Tetragonal LuAu2In2 from first principles

This crystal was derived from LaAu2In2 (I4/mmm) by replacing La by Lu.

The geometry is from r2SCAN (our DFT code, 500 eV cutoff) under symmetry constraints. Values from PBEsol (our DFT code) follow a separate relaxation.

Computing times, on virtual CPUs of a shared AMD EPYC server
Method | k-points | One run
r2SCAN (our DFT code) | 8×8×8 | 41 s on 1 CPU
PBEsol (our DFT code) | 8×8×8 | 24 s on 1 CPU
MS2 (VASP) | 8×8×8 | not given
HSE06 (our DFT code) | 7×7×7 | 44 s on 6 CPUs
HSE12 (our DFT code) | 7×7×7 | 50 s on 6 CPUs
One run is the wall time to compute the 5-atom cell from scratch, at fixed geometry with those k-points, plus any analysis of its bands, orbitals and charges, which differs between methods.

A machine-learned potential finds that this structure, once disturbed, distorts and gains at least 21 meV per atom. The plasma energy is the unscreened one, from the bands' slopes on the Fermi surface, which was sampled on a fine grid of its own, and not on the k-mesh. It is not the plasmon's energy, which is shifted by transitions between bands. Among metals that have been measured, Drude fits to optical data mostly come within 10% of such values for simple and noble metals. They are up to about 40% lower for transition metals and their compounds, and lower still for strongly correlated ones. The mean over directions is a root mean square. Spin-orbit coupling can matter with Au: in tests on metals with 5d elements, it lowered the plasma energy by 5% typically and 17% at most. The product ρλ of resistivity and mean free path follows from the Fermi surface alone, which was sampled on a fine grid of its own, and not on the k-mesh. It assumes one mean free path λ for all electrons, and gives neither ρ nor λ by itself. The smaller it is, the less resistivity a thin film's or wire's surfaces add. As a guide to real films it is rough: among metals that have been measured, fits to resistivity against thickness match it for some, and are larger for most, at times tenfold. The mean over directions is a harmonic one, and can be far from the value in any one direction: here the values in the basal plane and along c differ by a factor of up to 1.8. Spin-orbit coupling can matter with Au: in tests on W and Pt, it raised ρλ by 10 to 25%.

The crystal is tetragonal (I4/mmm). Its primitive cell in extended XYZ format, in Å:
5
Lattice="0 -4.1409 0 -4.1409 0 0 2.0704 -2.0704 -6.4821" pbc="T T T"
In -2.07 -4.141 -3.241
In 0 -2.07 -3.241
Lu 0 0 0
Au -2.07 -2.07 -1.32
Au 0 -4.141 -5.162

At 0 K, PBEsol finds it unstable against strain.

Property | Method and value
Formation energy (eV/atom) | r2SCAN gives −0.484, PBEsol gives −0.428
Volume per atom (Å³) | r2SCAN gives 22.23, PBEsol gives 21.81
Drude plasma energy (mean over directions), in eV | r2SCAN gives 6.07, PBEsol gives 6.03
Resistivity times mean free path, ρλ (mean over directions), in 10⁻¹⁶ Ω m² | r2SCAN gives 12.6, PBEsol gives 12.4

It has no band gap in r2SCAN. It has none in HSE06 or HSE12 either.